Monoclinic Ba2CoB2O6 from first principles

The starting structure is a calculated one from the Open Quantum Materials Database.

How was it computed?
Structure relaxed by HSE06 in our DFT code. Relaxed separately: r2SCAN (our DFT code).

Computing times, on virtual CPUs of a shared Intel Xeon server
Method | k-points | One run
HSE06 (our DFT code) | 6×6×5 | 1.9 min on 6 CPUs
HSE06 (VASP) | 3×3×3 | not given
r2SCAN (our DFT code) | 6×6×5 | 2.5 min on 2 CPUs
r2SCAN+rVV10 (our DFT code) | 6×6×5 | 2 min on 1 CPU
HISS (our DFT code) | 3×3×3 | 2.4 min on 1 CPU
PBEsol+DMFT (w2dynamics) | 8×8×6 | not given
One run is the wall time to compute the 11-atom cell from scratch, at fixed geometry with those k-points, plus any analysis of its bands, orbitals and charges, which differs between methods. Semilocal runs correct the energies, forces and stresses of HSE06 (VASP) for a coarse k-mesh, and a single run's time leaves them out. DMFT's k-points and times are for primitive cells, which can have fewer atoms, and one run covers its bands and all the iterations of its loop.

Bulk Ba2CoB2O6 was computed with parallel spins. At its relaxed geometry under PBEsol, the lower of two antiparallel starts ends about 20 meV per magnetic atom lower, so the moment, gap and stability given are not the ground state's.

What does the calculation predict?
Property | Method and value
Band gap (eV) | HSE06 gives 4.35, r2SCAN gives 1.48
Formation energy (eV/atom) | HSE06 gives −2.613, r2SCAN gives −2.638
Spin moment per atom (μB) | HSE06 gives 0.27, r2SCAN gives 0.27
Volume per atom (Å³) | HSE06 gives 12.68, r2SCAN gives 12.55

In HSE06 the valence edge is mainly Co d and O p; the conduction edge is mainly Co d. The hybrid HISS in our DFT code disagrees on the band gap, giving 5.77 eV. PBEsol in our DFT code disagrees on the band gap, giving 0.08 eV. The machine-learned potential SevenNet-l3i5 has no result, as it relaxes the parent to another structure. Dynamical mean-field theory (PBEsol+DMFT in w2dynamics; U = 8.1 eV and J = 0.88 eV on Co d; a static U of 8 eV on O p) describes the paramagnet at 600 K. Such results depend on U and J, and a gap is typically 0.6 eV off. The paramagnet is an insulator, whose states are 79% Co d just below the gap and 63% just above. It has a gap of about 4.9 eV and unscreened d moments of up to 2.9 μB.

What is known of its stability?
At 0 K, PBEsol in our DFT code finds it unstable in this magnetic order.

Where are the atoms?
The crystal is monoclinic (C2/m). Its primitive cell in fractional coordinates:
a, b, c = 5.416, 5.416, 6.329 Å; α, β, γ = 113.93°, 113.93°, 57.98°
B 0.4291 0.4291 0.227
B 0.5709 0.5709 0.773
O 0.2736 0.2736 0.1858
O 0.7264 0.7264 0.8142
O 0.7363 0.2817 0.2473
O 0.2637 0.7183 0.7527
O 0.7183 0.2637 0.7527
O 0.2817 0.7363 0.2473
Co 0 0 0
Ba 0.2138 0.2138 0.681
Ba 0.7862 0.7862 0.319